Computed properties of MgRhP2 (R3m)

MgRhP2 was modelled from MgRuP2 (R3m; itself made from InP by substitution) by replacing Ru by Rh.

How was it computed?
Quantum ESPRESSO relaxed the cell in PBE, with GBRV 1.5 ultrasoft PBE pseudopotentials, cutoffs of 45 Ry for the orbitals and 360 Ry for the density, and Gaussian smearing of 0.1 eV. A copy was also relaxed with the machine-learned potential SevenNet-l3i5.

Computing times, on virtual CPUs of a shared server
Method | k-points | One run
PBE (Quantum ESPRESSO) | 11×11×11 | 2.5 min on 2 CPUs
SCAN (VASP) | 11×11×11 | not given
SevenNet-l3i5 | n/a | under 1 s on 1 CPU
One run is the wall time to compute the 4-atom cell from scratch, at fixed geometry with those k-points, plus any analysis of its bands, orbitals and charges, which differs between methods.

A machine-learned potential finds that this structure, once disturbed, distorts and gains at least 173 meV per atom. The density of states is a broadened average over interpolated bands, and can be 20% or more from the value at the Fermi level itself. The formation energy's elemental references include orthorhombic P. The Fermi velocity is from interpolated bands, which at times puts it 10 to 20% too low.

Where are the atoms?
The crystal is trigonal (R3m). Its primitive cell in POSCAR format:
MgRhP2
1.0
1.9408 3.3616 0
-1.9408 3.3616 0
0 -2.241 6.4154
Mg P Rh
1 2 1
Direct
0.4966 0.4966 0.4898
0.8882 0.8882 0.6646
0.3607 0.3607 0.082
0.0045 0.0045 0.0136

What does the calculation predict?
Formation energy (eV/atom): PBE gives −0.211, SevenNet-l3i5 gives −0.177
Volume per atom (Å³): PBE gives 20.93, SevenNet-l3i5 gives 20.67
Density of states at E_F (states/eV per atom): PBE gives 0.54
Mean Fermi velocity (10⁵ m/s): PBE gives 4.8

It has no band gap in PBE, and the states at the Fermi level are mainly P p and Rh d.

What is known of its stability?
At 0 K, SevenNet-l3i5 finds it unstable against strain.